Relaxed structures: ZnPb

Films of ZnPb with (110) faces were cut to different thicknesses. Each has the bulk's composition, and bare surfaces. The in-plane lattice was held at the bulk's, and all atoms relaxed.

ZnPb (Pm-3m), relaxed in WC (SIESTA):
{"group": "Pm-3m", "cell": {"a": 3.584}, "sites": [["Pb", "1a", 0, 0, 0], ["Zn", "1b", 0.5, 0.5, 0.5]]}

The (110) surface of ZnPb (Pm-3m), 7.8 Å film, relaxed in PBE (our DFT code):
6
Lattice="3.6601 0 0 0 5.1761 0 0 0 18.1762" pbc="T T F"
Zn 1.83 0 6.541
Pb 0 2.588 6.563
Pb 0 0 9.088
Zn 1.83 2.588 9.088
Zn 1.83 0 11.635
Pb 0 2.588 11.614

The (110) surface of ZnPb (Pm-3m), 7.8 Å film, relaxed in WC (SIESTA):
6
Lattice="3.5838 0 0 0 5.0683 0 0 0 18.1762" pbc="T T F"
Zn 1.792 0 6.596
Pb 0 2.534 6.564
Pb 0 0 9.088
Zn 1.792 2.534 9.088
Zn 1.792 0 11.58
Pb 0 2.534 11.612

The (110) surface of ZnPb (Pm-3m), 10.4 Å film, relaxed in PBE (our DFT code):
8
Lattice="3.6601 0 0 0 5.1761 0 0 0 20.7643" pbc="T T F"
Zn 1.83 0 6.551
Pb 0 2.588 6.676
Pb 0 0 9.123
Zn 1.83 2.588 9.133
Zn 1.83 0 11.631
Pb 0 2.588 11.641
Pb 0 0 14.088
Zn 1.83 2.588 14.214

The (110) surface of ZnPb (Pm-3m), 10.4 Å film, relaxed in WC (SIESTA):
8
Lattice="3.5838 0 0 0 5.0683 0 0 0 20.7643" pbc="T T F"
Pb 0 2.534 6.637
Zn 1.792 0 6.717
Zn 1.792 2.534 9.037
Pb 0 0 9.193
Pb 0 2.534 11.571
Zn 1.792 0 11.727
Zn 1.792 2.534 14.047
Pb 0 0 14.127

The (110) surface of ZnPb (Pm-3m), 12.9 Å film, relaxed in PBE (our DFT code):
10
Lattice="3.6601 0 0 0 5.1761 0 0 0 23.3524" pbc="T T F"
Zn 1.83 0 6.6
Pb 0 2.588 6.644
Zn 1.83 2.588 9.112
Pb 0 0 9.184
Zn 1.83 0 11.676
Pb 0 2.588 11.676
Pb 0 0 14.168
Zn 1.83 2.588 14.24
Pb 0 2.588 16.708
Zn 1.83 0 16.753

The (110) surface of ZnPb (Pm-3m), 12.9 Å film, relaxed in WC (SIESTA):
10
Lattice="3.5838 0 0 0 5.0683 0 0 0 23.3524" pbc="T T F"
Zn 1.792 0 6.723
Pb 0 2.534 6.66
Zn 1.792 2.534 9.13
Pb 0 0 9.222
Zn 1.792 0 11.676
Pb 0 2.534 11.676
Pb 0 0 14.13
Zn 1.792 2.534 14.222
Zn 1.792 0 16.629
Pb 0 2.534 16.693

The (110) surface of ZnPb (Pm-3m), 15.5 Å film, relaxed in PBE (our DFT code):
12
Lattice="3.6601 0 0 0 5.1761 0 0 0 25.9404" pbc="T T F"
Pb 0 2.588 6.478
Zn 1.83 0 6.606
Zn 1.83 2.588 8.921
Pb 0 0 9.169
Pb 0 2.588 11.567
Zn 1.83 0 11.809
Zn 1.83 2.588 14.132
Pb 0 0 14.374
Pb 0 2.588 16.771
Zn 1.83 0 17.019
Zn 1.83 2.588 19.334
Pb 0 0 19.463

The (110) surface of ZnPb (Pm-3m), 15.5 Å film, relaxed in WC (SIESTA):
12
Lattice="3.5838 0 0 0 5.0683 0 0 0 25.9404" pbc="T T F"
Pb 0 2.534 6.555
Zn 1.792 0 6.838
Zn 1.792 2.534 8.953
Pb 0 0 9.296
Pb 0 2.534 11.556
Zn 1.792 0 11.933
Zn 1.792 2.534 14.008
Pb 0 0 14.385
Pb 0 2.534 16.645
Zn 1.792 0 16.988
Zn 1.792 2.534 19.103
Pb 0 0 19.386
